Relaxed structures: Ge4Se3Te

Sheets with different numbers of (001) layers were taken from layered Ge4Se3Te, stacked as in the bulk. Indices refer to the conventional cell of the ordered crystal (P21/m). Each sheet stands free in vacuum, and its atoms and in-plane lattice relaxed.

Ge4Se3Te (P21/m), relaxed in rev-vdW-DF2 (Quantum ESPRESSO) (doubtful: two programs disagree under rev-vdW-DF2):
{"group": "P2_1/m", "cell": {"a": 8.819, "b": 3.966, "c": 11.312, "beta": 90.89}, "sites": [["Ge", "2e", 0.0423, 0.25, 0.8692], ["Ge", "2e", 0.1893, 0.25, 0.3783], ["Ge", "2e", 0.3136, 0.75, 0.6212], ["Ge", "2e", 0.4359, 0.75, 0.1422], ["Se", "2e", 0.0027, 0.25, 0.6447], ["Se", "2e", 0.2445, 0.25, 0.1568], ["Se", "2e", 0.4946, 0.75, 0.3642], ["Te", "2e", 0.2605, 0.75, 0.8643]]}

Ge4Se3Te (P21/m), relaxed in LDA (GPAW) (doubtful: it relaxed to a cell whose proportions differ from the given one's by over 8%):
{"group": "P2_1/m", "cell": {"a": 8.295, "b": 3.934, "c": 10.972, "beta": 91.36}, "sites": [["Ge", "2e", 0.0425, 0.25, 0.8735], ["Ge", "2e", 0.1914, 0.25, 0.3805], ["Ge", "2e", 0.3127, 0.75, 0.6161], ["Ge", "2e", 0.435, 0.75, 0.1394], ["Se", "2e", 0.0129, 0.25, 0.6419], ["Se", "2e", 0.232, 0.25, 0.1516], ["Se", "2e", 0.4842, 0.75, 0.3693], ["Te", "2e", 0.2736, 0.75, 0.8683]]}

A sheet of Ge4Se3Te (P21/m), 1 layer, relaxed in r2SCAN+rVV10 (VASP) (doubtful: two programs disagree under rev-vdW-DF2):
8
Lattice="3.9324 0 0 0 8.8995 0 0 0 15.8046" pbc="T T F"
Te 2.949 6.468 6.443
Ge 0.983 8.399 6.587
Se 2.949 2.11 6.759
Ge 0.983 3.813 6.773
Ge 2.949 6.023 9.147
Se 0.983 8.73 9.082
Ge 2.949 1.542 9.205
Se 0.983 4.316 9.225

A sheet of Ge4Se3Te (P21/m), 1 layer, relaxed in rev-vdW-DF2 (Quantum ESPRESSO) (doubtful: two programs disagree under rev-vdW-DF2):
8
Lattice="4.0053 0 0 0 8.6129 0 0 0 15.8046" pbc="T T F"
Te 3.004 6.239 6.391
Ge 1.001 8.183 6.647
Se 3.004 1.988 6.697
Ge 1.001 3.709 6.778
Ge 3.004 5.86 9.113
Ge 3.004 1.533 9.178
Se 1.001 8.412 9.162
Se 1.001 4.143 9.254

A sheet of Ge4Se3Te (P21/m), 1 layer, relaxed in LDA (GPAW) (doubtful: it relaxed to a cell whose proportions differ from the given one's by over 8%):
8
Lattice="3.9662 0 0 0 8.1033 0 0 0 15.8046" pbc="T T F"
Te 2.975 5.811 6.376
Se 2.975 1.788 6.642
Ge 0.992 7.762 6.734
Ge 0.992 3.541 6.803
Ge 2.975 1.528 9.119
Ge 2.975 5.587 9.062
Se 0.992 7.85 9.219
Se 0.992 3.83 9.266

A sheet of Ge4Se3Te (P21/m), 2 layers, relaxed in r2SCAN+rVV10 (VASP):
16
Lattice="3.8969 0 0 0 9.1041 0 0 0 21.3513" pbc="T T F"
Te 2.923 6.746 6.541
Ge 0.974 8.669 6.558
Ge 0.974 3.93 6.685
Se 2.923 2.244 6.844
Se 0.974 4.495 9.127
Se 0.974 9.035 9.06
Ge 2.923 6.189 9.25
Ge 2.923 1.621 9.314
Ge 0.974 7.224 12.038
Ge 0.974 2.656 12.101
Se 2.923 4.35 12.225
Se 2.923 8.915 12.292
Se 0.974 6.601 14.507
Ge 2.923 4.915 14.667
Ge 2.923 0.176 14.794
Te 0.974 2.099 14.811

A sheet of Ge4Se3Te (P21/m), 2 layers, relaxed in rev-vdW-DF2 (Quantum ESPRESSO):
16
Lattice="3.989 0 0 0 8.7311 0 0 0 21.3513" pbc="T T F"
Te 2.992 6.366 6.435
Ge 0.997 8.301 6.569
Se 2.992 2.041 6.732
Ge 0.997 3.742 6.673
Se 0.997 4.215 9.144
Se 0.997 8.561 9.089
Ge 2.992 1.542 9.237
Ge 2.992 5.919 9.173
Ge 0.997 6.941 12.114
Ge 0.997 2.563 12.179
Se 2.992 4.268 12.207
Se 2.992 8.653 12.262
Se 0.997 6.442 14.62
Ge 2.992 4.741 14.678
Ge 2.992 0.181 14.782
Te 0.997 2.116 14.917

A sheet of Ge4Se3Te (P21/m), 2 layers, relaxed in LDA (GPAW):
16
Lattice="3.9703 0 0 0 8.1546 0 0 0 21.3513" pbc="T T F"
Te 2.978 5.838 6.476
Se 2.978 1.786 6.734
Ge 0.993 7.771 6.726
Ge 0.993 3.507 6.782
Ge 2.978 1.476 9.246
Se 0.993 3.834 9.248
Ge 2.978 5.555 9.193
Se 0.993 7.894 9.218
Se 2.978 0.029 12.133
Se 2.978 4.089 12.104
Ge 0.993 6.447 12.105
Ge 0.993 2.367 12.158
Ge 2.978 0.152 14.625
Ge 2.978 4.416 14.569
Se 0.993 6.137 14.617
Te 0.993 2.085 14.875
